Relaxed structures: GaSe

In GaSe, a fraction x of the Se atoms was replaced by S. Every composition used one cell of 16 atoms with 8 of these sites, and the atoms and the lattice relaxed.

GaSe (Amm2), relaxed in r2SCAN+D3(BJ) (VASP):
{"group": "Amm2", "cell": {"a": 16.053, "b": 3.754, "c": 6.5}, "sites": [["Ga", "4c", 0.0756, 0, 0.9999], ["Ga", "4c", 0.4244, 0, 0.6666], ["Se", "4c", 0.1477, 0, 0.3334], ["Se", "4c", 0.3523, 0, 0.0001]]}

GaSe (Amm2), relaxed in rev-vdW-DF2 (VASP):
{"group": "Amm2", "cell": {"a": 16.001, "b": 3.793, "c": 6.566}, "sites": [["Ga", "4c", 0.0766, 0, 0], ["Ga", "4c", 0.4234, 0, 0.6666], ["Se", "4c", 0.1503, 0, 0.3334], ["Se", "4c", 0.3497, 0, 0]]}

Ga4Se3S (Cm), relaxed in r2SCAN+D3(BJ) (VASP):
{"group": "Cm", "cell": {"a": 32.414, "b": 3.709, "c": 6.422, "beta": 101.39}, "sites": [["Ga", "2a", 0.0376, 0, 0.0398], ["Ga", "2a", 0.0377, 0.5, 0.5371], ["Ga", "2a", 0.2109, 0.5, 0.0482], ["Ga", "2a", 0.2113, 0, 0.5387], ["Ga", "2a", 0.2874, 0.5, 0.1212], ["Ga", "2a", 0.2878, 0, 0.6194], ["Ga", "2a", 0.4611, 0.5, 0.9669], ["Ga", "2a", 0.4613, 0, 0.4567], ["S", "2a", 0.1788, 0, 0.1786], ["S", "2a", 0.4289, 0, 0.0966], ["Se", "2a", 0.0742, 0, 0.7423], ["Se", "2a", 0.075, 0.5, 0.2415], ["Se", "2a", 0.1745, 0.5, 0.6733], ["Se", "2a", 0.3243, 0.5, 0.8247], ["Se", "2a", 0.3247, 0, 0.3228], ["Se", "2a", 0.4246, 0.5, 0.5919]]}

Ga4Se3S (Cm), relaxed in rev-vdW-DF2 (VASP):
{"group": "Cm", "cell": {"a": 32.438, "b": 3.746, "c": 6.482, "beta": 101.46}, "sites": [["Ga", "2a", 0.0379, 0, 0.0394], ["Ga", "2a", 0.0381, 0.5, 0.5358], ["Ga", "2a", 0.2105, 0.5, 0.0492], ["Ga", "2a", 0.2109, 0, 0.5398], ["Ga", "2a", 0.2876, 0.5, 0.1223], ["Ga", "2a", 0.288, 0, 0.6208], ["Ga", "2a", 0.4608, 0.5, 0.9658], ["Ga", "2a", 0.461, 0, 0.4553], ["S", "2a", 0.1779, 0, 0.1792], ["S", "2a", 0.428, 0, 0.0949], ["Se", "2a", 0.0753, 0, 0.7421], ["Se", "2a", 0.0762, 0.5, 0.2411], ["Se", "2a", 0.1733, 0.5, 0.6734], ["Se", "2a", 0.3253, 0.5, 0.8265], ["Se", "2a", 0.3256, 0, 0.3245], ["Se", "2a", 0.4236, 0.5, 0.5899]]}

Ga8Se3S5 (Cm), relaxed in r2SCAN+D3(BJ) (VASP):
{"group": "Cm", "cell": {"a": 32.054, "b": 3.645, "c": 6.305, "beta": 100.98}, "sites": [["Ga", "2a", 0.0373, 0, 0.0283], ["Ga", "2a", 0.0376, 0.5, 0.5352], ["Ga", "2a", 0.2119, 0, 0.5489], ["Ga", "2a", 0.212, 0.5, 0.0544], ["Ga", "2a", 0.2892, 0.5, 0.1216], ["Ga", "2a", 0.2892, 0, 0.6299], ["Ga", "2a", 0.46, 0.5, 0.9563], ["Ga", "2a", 0.4602, 0, 0.4563], ["S", "2a", 0.0705, 0, 0.731], ["S", "2a", 0.1791, 0, 0.1864], ["S", "2a", 0.3224, 0.5, 0.8248], ["S", "2a", 0.427, 0, 0.0909], ["S", "2a", 0.4271, 0.5, 0.591], ["Se", "2a", 0.0758, 0.5, 0.2348], ["Se", "2a", 0.1734, 0.5, 0.6809], ["Se", "2a", 0.3273, 0, 0.3292]]}

Ga8SeS7 (Cm), relaxed in r2SCAN+D3(BJ) (VASP):
{"group": "Cm", "cell": {"a": 31.741, "b": 3.601, "c": 6.23, "beta": 101.28}, "sites": [["Ga", "2a", 0.0383, 0.5, 0.5362], ["Ga", "2a", 0.0383, 0, 0.037], ["Ga", "2a", 0.2122, 0.5, 0.0521], ["Ga", "2a", 0.2125, 0, 0.5443], ["Ga", "2a", 0.2904, 0.5, 0.1263], ["Ga", "2a", 0.2905, 0, 0.6251], ["Ga", "2a", 0.4601, 0, 0.4574], ["Ga", "2a", 0.4601, 0.5, 0.9579], ["S", "2a", 0.0723, 0, 0.7372], ["S", "2a", 0.0725, 0.5, 0.2369], ["S", "2a", 0.1781, 0, 0.1809], ["S", "2a", 0.3244, 0.5, 0.8264], ["S", "2a", 0.3247, 0, 0.326], ["S", "2a", 0.426, 0, 0.0903], ["S", "2a", 0.4262, 0.5, 0.5906], ["Se", "2a", 0.1733, 0.5, 0.6755]]}

Ga8SeS7 (Cm), relaxed in rev-vdW-DF2 (VASP):
{"group": "Cm", "cell": {"a": 31.726, "b": 3.627, "c": 6.279, "beta": 101.39}, "sites": [["Ga", "2a", 0.0385, 0.5, 0.5376], ["Ga", "2a", 0.0386, 0, 0.0387], ["Ga", "2a", 0.212, 0.5, 0.0494], ["Ga", "2a", 0.2123, 0, 0.5419], ["Ga", "2a", 0.2909, 0.5, 0.1252], ["Ga", "2a", 0.291, 0, 0.6241], ["Ga", "2a", 0.4596, 0, 0.4592], ["Ga", "2a", 0.4597, 0.5, 0.9599], ["S", "2a", 0.0731, 0, 0.7396], ["S", "2a", 0.0735, 0.5, 0.2394], ["S", "2a", 0.1773, 0, 0.1779], ["S", "2a", 0.3255, 0.5, 0.8261], ["S", "2a", 0.3259, 0, 0.3258], ["S", "2a", 0.4249, 0, 0.0914], ["S", "2a", 0.425, 0.5, 0.5917], ["Se", "2a", 0.1722, 0.5, 0.6721]]}

GaS (Amm2), relaxed in r2SCAN+D3(BJ) (VASP):
{"group": "Amm2", "cell": {"a": 15.431, "b": 3.578, "c": 6.195}, "sites": [["Ga", "4c", 0.0789, 0, 0.9995], ["Ga", "4c", 0.4211, 0, 0.6672], ["S", "4c", 0.1482, 0, 0.3328], ["S", "4c", 0.3519, 0, 0.0005]]}

GaS (Amm2), relaxed in rev-vdW-DF2 (VASP):
{"group": "Amm2", "cell": {"a": 15.458, "b": 3.603, "c": 6.24}, "sites": [["Ga", "4c", 0.0793, 0, 0.9996], ["Ga", "4c", 0.4207, 0, 0.6671], ["S", "4c", 0.1499, 0, 0.333], ["S", "4c", 0.3502, 0, 0.0003]]}
